Relaxed structures: Ga2TeSe

Hydrostatic pressure was applied to Ga2TeSe. The atoms and the lattice relaxed at each pressure.

Ga2TeSe (P3m1), at 2 GPa, relaxed in r2SCAN+D3(BJ) (VASP):
{"group": "P3m1", "cell": {"a": 3.873, "c": 31.72}, "sites": [["Ga", "1a", 0, 0, 0.0444], ["Ga", "1a", 0, 0, 0.4564], ["Ga", "1a", 0, 0, 0.5322], ["Ga", "1a", 0, 0, 0.9689], ["Ga", "1b", "1/3", "2/3", 0.7057], ["Ga", "1b", "1/3", "2/3", 0.7815], ["Ga", "1c", "2/3", "1/3", 0.2175], ["Ga", "1c", "2/3", "1/3", 0.2936], ["Se", "1a", 0, 0, 0.1832], ["Se", "1a", 0, 0, 0.3276], ["Se", "1a", 0, 0, 0.6714], ["Se", "1c", "2/3", "1/3", 0.4221], ["Te", "1a", 0, 0, 0.8234], ["Te", "1b", "1/3", "2/3", 0.0862], ["Te", "1b", "1/3", "2/3", 0.9269], ["Te", "1c", "2/3", "1/3", 0.574]]}

Ga2TeSe (P3m1), at 2 GPa, relaxed in PBE+D3(BJ) (GPAW):
{"group": "P3m1", "cell": {"a": 3.885, "c": 31.398}, "sites": [["Ga", "1a", 0, 0, 0.0445], ["Ga", "1a", 0, 0, 0.4564], ["Ga", "1a", 0, 0, 0.5336], ["Ga", "1a", 0, 0, 0.9676], ["Ga", "1b", "1/3", "2/3", 0.7053], ["Ga", "1b", "1/3", "2/3", 0.7825], ["Ga", "1c", "2/3", "1/3", 0.2163], ["Ga", "1c", "2/3", "1/3", 0.2938], ["Se", "1a", 0, 0, 0.1807], ["Se", "1a", 0, 0, 0.3292], ["Se", "1a", 0, 0, 0.6697], ["Se", "1c", "2/3", "1/3", 0.4208], ["Te", "1a", 0, 0, 0.8257], ["Te", "1b", "1/3", "2/3", 0.0876], ["Te", "1b", "1/3", "2/3", 0.9243], ["Te", "1c", "2/3", "1/3", 0.5767]]}

Ga2TeSe (P3m1), at 4 GPa, relaxed in r2SCAN+D3(BJ) (VASP):
{"group": "P3m1", "cell": {"a": 3.833, "c": 31.087}, "sites": [["Ga", "1a", 0, 0, 0.0447], ["Ga", "1a", 0, 0, 0.4561], ["Ga", "1a", 0, 0, 0.5328], ["Ga", "1a", 0, 0, 0.9684], ["Ga", "1b", "1/3", "2/3", 0.7049], ["Ga", "1b", "1/3", "2/3", 0.7815], ["Ga", "1c", "2/3", "1/3", 0.2172], ["Ga", "1c", "2/3", "1/3", 0.2943], ["Se", "1a", 0, 0, 0.1821], ["Se", "1a", 0, 0, 0.3291], ["Se", "1a", 0, 0, 0.6698], ["Se", "1c", "2/3", "1/3", 0.421], ["Te", "1a", 0, 0, 0.8245], ["Te", "1b", "1/3", "2/3", 0.0876], ["Te", "1b", "1/3", "2/3", 0.9253], ["Te", "1c", "2/3", "1/3", 0.5756]]}

Ga2TeSe (P3m1), at 4 GPa, relaxed in PBE+D3(BJ) (GPAW):
{"group": "P3m1", "cell": {"a": 3.84, "c": 30.837}, "sites": [["Ga", "1a", 0, 0, 0.045], ["Ga", "1a", 0, 0, 0.456], ["Ga", "1a", 0, 0, 0.5339], ["Ga", "1a", 0, 0, 0.9675], ["Ga", "1b", "1/3", "2/3", 0.7048], ["Ga", "1b", "1/3", "2/3", 0.7827], ["Ga", "1c", "2/3", "1/3", 0.216], ["Ga", "1c", "2/3", "1/3", 0.2942], ["Se", "1a", 0, 0, 0.1795], ["Se", "1a", 0, 0, 0.3305], ["Se", "1a", 0, 0, 0.6683], ["Se", "1c", "2/3", "1/3", 0.4195], ["Te", "1a", 0, 0, 0.8269], ["Te", "1b", "1/3", "2/3", 0.0892], ["Te", "1b", "1/3", "2/3", 0.9231], ["Te", "1c", "2/3", "1/3", 0.5781]]}

Ga2TeSe (P3m1), at 6 GPa, relaxed in r2SCAN+D3(BJ) (VASP):
{"group": "P3m1", "cell": {"a": 3.797, "c": 30.634}, "sites": [["Ga", "1a", 0, 0, 0.045], ["Ga", "1a", 0, 0, 0.4555], ["Ga", "1a", 0, 0, 0.5328], ["Ga", "1a", 0, 0, 0.9681], ["Ga", "1b", "1/3", "2/3", 0.7048], ["Ga", "1b", "1/3", "2/3", 0.7821], ["Ga", "1c", "2/3", "1/3", 0.2169], ["Ga", "1c", "2/3", "1/3", 0.2945], ["Se", "1a", 0, 0, 0.1812], ["Se", "1a", 0, 0, 0.33], ["Se", "1a", 0, 0, 0.6691], ["Se", "1c", "2/3", "1/3", 0.4198], ["Te", "1a", 0, 0, 0.8258], ["Te", "1b", "1/3", "2/3", 0.0887], ["Te", "1b", "1/3", "2/3", 0.9242], ["Te", "1c", "2/3", "1/3", 0.5765]]}

Ga2TeSe (P3m1), at 6 GPa, relaxed in PBE+D3(BJ) (GPAW):
{"group": "P3m1", "cell": {"a": 3.8, "c": 30.447}, "sites": [["Ga", "1a", 0, 0, 0.0453], ["Ga", "1a", 0, 0, 0.4557], ["Ga", "1a", 0, 0, 0.534], ["Ga", "1a", 0, 0, 0.9674], ["Ga", "1b", "1/3", "2/3", 0.7045], ["Ga", "1b", "1/3", "2/3", 0.7827], ["Ga", "1c", "2/3", "1/3", 0.2158], ["Ga", "1c", "2/3", "1/3", 0.2944], ["Se", "1a", 0, 0, 0.1786], ["Se", "1a", 0, 0, 0.3313], ["Se", "1a", 0, 0, 0.6673], ["Se", "1c", "2/3", "1/3", 0.4186], ["Te", "1a", 0, 0, 0.8279], ["Te", "1b", "1/3", "2/3", 0.0903], ["Te", "1b", "1/3", "2/3", 0.9222], ["Te", "1c", "2/3", "1/3", 0.579]]}
